Relaxed structures: TiMoN

One point defect at a time was put into TiMoN: N vacancy (site 1 of 2); N vacancy (site 2 of 2); Mo interstitial. The perfect cell has 27 atoms. Its lattice was held, and the atoms relaxed.

TiMoN (P31m), relaxed in PBE (VASP):
{"group": "P31m", "cell": {"a": 5.14, "c": 4.787}, "sites": [["Mo", "3c", 0, 0.6688, 0.248], ["N", "1a", 0, 0, 0.0011], ["N", "2b", "1/3", "2/3", 0.5025], ["Ti", "3c", 0, 0.3334, 0.75]]}

A neutral N vacancy (site 1 of 2) in TiMoN (P31m), 27-atom cell, relaxed in PBE (VASP):
{"group": "R3", "cell": {"a": 8.903, "c": 14.36}, "sites": [["Mo", "9b", 0.2189, 0.4433, 0.5828], ["Mo", "9b", 0.2198, 0.7775, 0.2514], ["Mo", "9b", 0.2212, 0.443, 0.917], ["N", "3a", 0, 0, 0.5004], ["N", "3a", 0, 0, 0.8308], ["N", "9b", 0.0003, 0.3344, 0.0002], ["N", "9b", 0.0009, 0.6673, 0.8326], ["Ti", "9b", 0.1074, 0.5542, 0.7492], ["Ti", "9b", 0.1088, 0.5549, 0.4168], ["Ti", "9b", 0.1105, 0.8892, 0.4176]]}

A neutral N vacancy (site 2 of 2) in TiMoN (P31m), 27-atom cell, relaxed in PBE (VASP):
{"group": "R3m", "cell": {"a": 8.903, "c": 14.36}, "sites": [["Mo", "9b", 0.2196, 0.4392, 0.5851], ["Mo", "9b", 0.2221, 0.4442, 0.9177], ["Mo", "9b", 0.2222, 0.4444, 0.251], ["N", "3a", 0, 0, 0.3332], ["N", "3a", 0, 0, 0.6677], ["N", "18c", 0.0022, 0.3346, 0.8319], ["Ti", "9b", 0.108, 0.554, 0.7473], ["Ti", "9b", 0.1101, 0.555, 0.4168], ["Ti", "9b", 0.1108, 0.5554, 0.0847]]}

A neutral Mo interstitial in TiMoN (P31m), 27-atom cell, relaxed in PBE (VASP):
28
Lattice="5.1404 0 4.7866 -2.5702 4.4517 4.7866 -2.5702 -4.4517 4.7866" pbc="T T T"
Ti -0.681 -1.28 3.426
Ti -0.925 1.51 3.626
Ti 1.729 0.005 3.692
N 0.043 0.059 4.813
Mo 0.807 -1.494 6
Mo 3.351 -0.004 6
Mo 0.837 1.53 6.001
Mo -1.756 2.909 6.001
Mo -1.789 -3.294 6.194
Mo -1.484 0.151 6.195
N -2.632 -1.484 7.138
N -0.057 -2.951 7.267
N 2.509 -1.483 7.305
N -2.647 1.48 7.267
N 2.52 1.473 7.267
N -0.061 2.968 7.274
Ti 1.711 -3.275 8.213
Ti 1.356 0.104 8.213
Ti -0.938 -1.503 8.412
Ti -3.462 -0.007 8.412
Ti -0.961 1.548 8.479
Ti 1.618 2.899 8.479
Mo 2.509 -1.482 9.584
N -0.165 0.061 9.6
N 2.507 4.333 9.6
Mo -1.835 0.013 10.788
Mo 0.799 1.499 10.787
Mo 0.52 -1.308 10.981
